Relaxed structures: Ti3Sb

The amount of Ga in Ti3Sb was varied, by putting it in place of one Sb atom in cells of 32 and 16 atoms. In each cell the atoms and the lattice relaxed.

Ga substituting for Sb in Ti3Sb (Pm-3n), 12.5% Ga, relaxed in r2SCAN (VASP):
{"group": "Im-3", "cell": {"a": 10.38}, "sites": [["Ga", "2a", 0, 0, 0], ["Sb", "6b", 0, 0, 0.5], ["Sb", "8c", 0.25, 0.25, 0.25], ["Ti", "24g", 0, 0.2459, 0.1213], ["Ti", "24g", 0, 0.2489, 0.3728]]}

Ga substituting for Sb in Ti3Sb (Pm-3n), 12.5% Ga, relaxed in PBEsol (VASP):
{"group": "Im-3", "cell": {"a": 10.269}, "sites": [["Ga", "2a", 0, 0, 0], ["Sb", "6b", 0, 0, 0.5], ["Sb", "8c", 0.25, 0.25, 0.25], ["Ti", "24g", 0, 0.2462, 0.121], ["Ti", "24g", 0, 0.249, 0.3726]]}

Ga substituting for Sb in Ti3Sb (Pm-3n), 25% Ga, relaxed in r2SCAN (VASP):
{"group": "Fm-3", "cell": {"a": 10.359}, "sites": [["Ga", "4b", 0, 0, 0.5], ["Sb", "4a", 0, 0, 0], ["Sb", "8c", 0.25, 0.25, 0.25], ["Ti", "48h", 0, 0.2411, 0.376]]}

Ga substituting for Sb in Ti3Sb (Pm-3n), 25% Ga, relaxed in PBEsol (VASP):
{"group": "Fm-3", "cell": {"a": 10.241}, "sites": [["Ga", "4b", 0, 0, 0.5], ["Sb", "4a", 0, 0, 0], ["Sb", "8c", 0.25, 0.25, 0.25], ["Ti", "48h", 0, 0.2439, 0.3763]]}
